Trigonal In5Al3N4As4 from first principles

In5Al3N4As4 was modelled from Ga5Al3N4P4 (R3m; itself made from GaP by substitution) by replacing P by As, then replacing Ga by In.

How was it computed?
VASP relaxed the cell in r2SCAN, with PBE PAW potentials (N, Al, As, In_d), a 520 eV cutoff, Gaussian smearing of 0.1 eV. A copy was also relaxed with PBEsol (VASP) and the machine-learned potential PET-OMAD-S.

Computing times, on virtual CPUs of a shared Intel Xeon server
Method | k-points | One run
r2SCAN (VASP) | 10×10×10 | 9.4 min on 16 CPUs
PBEsol (VASP) | 10×10×10 | 4.4 min on 16 CPUs
MS-B86bl (VASP) | 10×10×10 | 11 min on 16 CPUs
PET-OMAD-S | n/a | under 1 s on 1 CPU
One run is the wall time to compute the 16-atom cell from scratch, at fixed geometry with those k-points, plus any analysis of its bands, orbitals and charges, which differs between methods.

A machine-learned potential finds that this structure, once disturbed, distorts and gains at least 33 meV per atom. The density of states is a broadened average over interpolated bands, and can be 20% or more from the value at the Fermi level itself.

Where are the atoms?
The crystal is trigonal (R3m). Its primitive cell in POSCAR format:
In5Al3N4As4
1.0
1.8881 3.2703 0
-1.8881 3.2703 0
0 -2.1802 25.1696
N Al As In
4 3 4 5
Direct
0.0291 0.0291 0.0874
0.3996 0.3996 0.1989
0.2883 0.2883 0.865
0.6589 0.6589 0.9766
0.7387 0.7387 0.2162
0.1168 0.1168 0.3503
0.2637 0.2637 0.7912
0.7712 0.7712 0.3136
0.1491 0.1491 0.4473
0.5332 0.5332 0.5996
0.9175 0.9175 0.7525
0.0004 0.0004 0.0012
0.3705 0.3705 0.1114
0.4991 0.4991 0.4974
0.8834 0.8834 0.6503
0.6304 0.6304 0.8911

What is known of its stability?
At 0 K, PET-OMAD-S finds it unstable, with imaginary vibration in a supercell of 64 atoms (down to 65i cm⁻¹).

What does the calculation predict?
Property | r2SCAN | PBEsol | PET-OMAD-S
Formation energy (eV/atom) | −0.215 | −0.086 | −0.085
Volume per atom (Å³) | 19.43 | 19.29 | 19.27
Density of states within 0.4 eV of E_F (states/eV per atom) | 0.06 | 0.09 | n/a

It has no band gap in r2SCAN.